Magnetic moments of TlMnZrF7 (Cmcm)

The starting structure is Crystallography Open Database 1545999.

Method
VASP relaxed the atoms and the lattice in PBE+U, with PBE PAW potentials (F, Mn_pv, Zr_sv, Tl_d), a 520 eV cutoff, Gaussian smearing of 0.05 eV, U = 3.9 eV on Mn d and 4×3×4 k-points along the computed cell's own vectors. r2SCAN was run once at that geometry, with no U, from the same starting spins. The spins are collinear and spin–orbit coupling is left out, so no moment has an orbital part. An atom's moment is the part within a sphere round it, so the atoms' moments needn't add up to the cell's. In a test, such moments on V to Ni lay typically 0.2 to 0.4 μB from measured ordered moments. In a test, a search of spin orders like the one below ended with antiparallel spins for three in four known antiferromagnets, and with parallel ones for seven in eight ferromagnets.

Computing times, on virtual CPUs of a shared Intel Xeon server
Method | k-points | Work | Runs | Total CPU time
PBE+U (VASP) | 4×3×4 | 1 cell of 20 atoms, relaxed | 3 | 95 min
r2SCAN (VASP) | 4×3×4 | 1 cell of 20 atoms, fixed geometry | 1 | 80 min
A total includes any relaxation, mostly from another method's geometry, and further runs for band edges, spin states, other properties or references, whose cells and meshes can differ.

The PBE+U formation energy is against the pure elements, each relaxed by the same method but with no U on Mn. It includes the fitted corrections of Wang et al. (2021) that the Materials Project uses: −0.462 eV for each F and −1.668 eV for each Mn. In a test on known compounds, such values lay typically 0.05 eV per atom from measured enthalpies, and over 0.18 in one case of ten. It doesn't show whether the crystal is stable against other compounds.

Structure
The crystal is orthorhombic, Cmcm (No. 63), with a = 6.771 Å, b = 11.178 Å, c = 8.388 Å. These and the sites are of the conventional cell, and the computed one has 20 atoms.

Element | Site | Position | Spin moment in PBE+U (μB) | Spin moment in r2SCAN (μB)
F | 4c | 0, 0.0056, 1/4 | 0.01 | 0.02
F | 8g | 0.1820, 0.3456, 1/4 | 0.01 | 0.02
F | 8g | 0.3008, 0.1418, 1/4 | 0.01 | 0.02
F | 8f | 0, 0.1971, 0.0068 | 0.02 | 0.02
Mn | 4c | 0, 0.1907, 3/4 | 4.69 | 4.65
Zr | 4c | 0, 0.1897, 1/4 | 0.02 | 0.02
Tl | 4b | 0, 1/2, 0 | 0.00 | 0.00

Results
Net spin moment of the 20-atom cell: PBE+U gives 10.00 μB, r2SCAN gives 10.00 μB
Formation energy: PBE+U gives −3.401 eV/atom
Volume: PBE+U gives 15.87 Å³ per atom

In PBE+U the state given has parallel spins, and a gap at the computed k-points. Its spins started with sizes of 5 μB on Mn. The crystal was first relaxed from a start with parallel spins, and one other pattern of signs was then tried at that geometry. The first state is the one given. The other had antiparallel spins that cancel, and lay within 1 meV per atom of Mn of it, above or below. So small a difference leaves the true order open. The relaxation kept the symmetry of the atoms and their starting spins. Any distortions of under 0.02 Å were then averaged out. The crystal started in the space group P21/m and ended in Cmcm.